Tetragonal MgPbZn2Te4 from first principles

MgPbZn2Te4 was built from MgCdZn2Te4 (P-4m2; itself made from CdTe by substitution) by replacing Cd by Pb.

Method
Our DFT code relaxed the cell in r2SCAN, with our DFT code's soft PAW datasets, plane waves to 500 eV, Gaussian smearing of 0.02 eV. That geometry also served for the hybrid HSE06 (VASP). A copy was also relaxed with PBE (our DFT code) and the machine-learned potential MACE-MPA-0.

Computing times, on virtual CPUs of a shared Intel Xeon (Granite Rapids) server
Method | k-points | One run
r2SCAN (our DFT code) | 6×6×2 | 2.2 min on 1 CPU
r2SCAN (VASP) | 6×6×2 | not given
PBE (our DFT code) | 6×6×2 | 82 s on 1 CPU
SCAN (VASP) | 6×6×2 | not given
HSE06 (VASP) | 3×3×1 | not given
MACE-MPA-0 | n/a | under 1 s on 1 CPU
One run is the wall time to compute the 8-atom cell from scratch, at fixed geometry with those k-points, plus any analysis of its bands, orbitals and charges, which differs between methods.

A machine-learned potential finds that this structure, once disturbed, distorts and gains at least 25 meV per atom. Spin-orbit coupling is left out of the properties listed below, though the crystal holds Pb and Te. In r2SCAN, the valence edge lies off the points of symmetry and was only roughly located, which at times puts the hole mass 10% or more off.

Structure
Tetragonal, P-4m2 (No. 115), with a = 4.481 Å, c = 13.565 Å
Mg 1c (1/2, 1/2, 1/2)
Zn 2e (0, 0, 0.2693)
Pb 1b (1/2, 1/2, 0)
Te 2g (0, 1/2, 0.1616), 2g (1/2, 0, 0.3777)

Mg has 4 Te at 2.79 Å; Zn has 4 Te at 2.68 Å.

Properties
Property | Method and value
Band gap (eV) | r2SCAN gives 1.06, HSE06 gives 1.38, PBE gives 0.82
Formation energy (eV/atom) | r2SCAN gives −0.564, PBE gives −0.462, MACE-MPA-0 gives −0.489
Volume per atom (Å³) | r2SCAN gives 34.05, PBE gives 34.99, MACE-MPA-0 gives 35.25
Harmonic-mean electron mass (m_e) | r2SCAN gives 0.256, PBE gives 0.237
Harmonic-mean hole mass (m_e) | r2SCAN gives 0.70, PBE gives 0.71
Highest TO phonon at Γ (cm⁻¹) | PBE gives 266, MACE-MPA-0 gives 251

In r2SCAN the gap is indirect; the valence edge is mainly Te p; the conduction edge is mainly Pb p and Zn s.

Stability
At 0 K, PBE finds it unstable against strain.